Relaxed structures: NaF

In NaF, one Na atom in 16 was replaced by Co, Cd or Hg. All runs used one cell of 32 atoms, in which the atoms and the lattice relaxed.

Co substituting for Na in NaF (Fm-3m), 1 in 16, spin-polarized, relaxed in PBE (GPAW):
{"group": "Im-3m", "cell": {"a": 9.359}, "sites": [["Co", "2a", 0, 0, 0], ["F", "8c", 0.25, 0.25, 0.25], ["F", "12d", 0, 0.25, 0.5], ["F", "12e", 0, 0, 0.2464], ["Na", "6b", 0, 0, 0.5], ["Na", "24h", 0, 0.2485, 0.2485]]}

Cd substituting for Na in NaF (Fm-3m), 1 in 16, spin-polarized, relaxed in PBE (GPAW):
{"group": "Im-3m", "cell": {"a": 9.5}, "sites": [["Cd", "2a", 0, 0, 0], ["F", "8c", 0.25, 0.25, 0.25], ["F", "12d", 0, 0.25, 0.5], ["F", "12e", 0, 0, 0.2623], ["Na", "6b", 0, 0, 0.5], ["Na", "24h", 0, 0.2524, 0.2524]]}

Hg substituting for Na in NaF (Fm-3m), 1 in 16, spin-polarized, relaxed in PBE (GPAW):
{"group": "Im-3m", "cell": {"a": 9.525}, "sites": [["F", "8c", 0.25, 0.25, 0.25], ["F", "12d", 0, 0.25, 0.5], ["F", "12e", 0, 0, 0.2675], ["Hg", "2a", 0, 0, 0], ["Na", "6b", 0, 0, 0.5], ["Na", "24h", 0, 0.2526, 0.2526]]}
